Relaxed structures: HfTiGe2Si2

Films of HfTiGe2Si2 with (100) faces were cut to different thicknesses. Each has the bulk's composition, and bare surfaces. Indices refer to the conventional cell of the ordered crystal (C2). The in-plane lattice was held at the bulk's, and all atoms relaxed.

HfTiGe2Si2 (C2), relaxed in PBEsol (GPAW):
{"group": "C2", "cell": {"a": 5.0, "b": 8.535, "c": 5.065, "beta": 119.51}, "sites": [["Ge", "2a", 0, 0.1633, 0], ["Ge", "2b", 0, 0.9105, 0.5], ["Hf", "2a", 0, 0.5011, 0], ["Si", "2a", 0, 0.8357, 0], ["Si", "2b", 0, 0.588, 0.5], ["Ti", "2b", 0, 0.2514, 0.5]]}

The (100) surface of HfTiGe2Si2 (C2), 4.4 Å film, relaxed in PBEsol (GPAW):
12
Lattice="5.0651 0 0 0 8.5356 0 0 0 15.1755" pbc="T T F"
Ge 4.167 3.98 6.135
Si 2.178 2.447 6.416
Ge 1.17 5.804 6.397
Si 3.764 0.524 6.654
Hf 1.217 8.462 6.682
Ti 3.647 6.524 7.13
Ti 0.034 2.256 8.046
Hf 2.464 4.194 8.493
Si 4.982 4.791 8.522
Ge 2.512 1.536 8.779
Si 1.504 6.715 8.76
Ge 4.579 8.248 9.04

The (100) surface of HfTiGe2Si2 (C2), 6.5 Å film, relaxed in PBEsol (GPAW):
18
Lattice="5.0651 0 0 0 8.5356 0 0 0 17.351" pbc="T T F"
Ge 1.233 5.735 6.407
Si 3.791 0.663 6.534
Hf 1.243 8.481 6.476
Si 1.521 2.671 6.623
Ge 4.159 3.701 6.56
Ti 3.737 6.437 6.636
Ge 2.454 1.345 8.676
Ti 4.987 2.112 8.676
Hf 2.454 4.314 8.676
Si 4.987 5.131 8.676
Si 2.454 7.139 8.676
Ge 4.987 7.802 8.676
Si 3.387 2.671 10.728
Ti 1.171 6.437 10.715
Si 1.117 0.663 10.817
Ge 0.749 3.701 10.791
Ge 3.675 5.735 10.944
Hf 3.666 8.481 10.875

The (100) surface of HfTiGe2Si2 (C2), 8.7 Å film, relaxed in PBEsol (GPAW):
24
Lattice="5.0651 0 0 0 8.5356 0 0 0 19.5265" pbc="T T F"
Ge 1.243 5.801 6.433
Si 1.531 2.607 6.502
Ge 4.33 3.803 6.498
Si 3.756 0.55 6.622
Hf 1.206 8.485 6.554
Ti 3.743 6.434 6.703
Hf 2.48 4.254 8.496
Ti 4.982 2.137 8.6
Ge 2.469 1.368 8.668
Si 5.02 5.119 8.693
Si 2.349 7.134 8.743
Ge 4.906 7.789 8.762
Si 1.116 0.851 10.833
Si 3.787 2.867 10.784
Ge 1.229 3.521 10.765
Ge 3.666 5.636 10.858
Ti 1.153 6.405 10.927
Hf 3.655 8.522 11.03
Ti 2.392 2.166 12.823
Si 2.379 4.818 12.905
Hf 4.93 4.217 12.972
Si 4.604 6.875 13.024
Ge 1.806 8.071 13.029
Ge 4.892 1.533 13.094
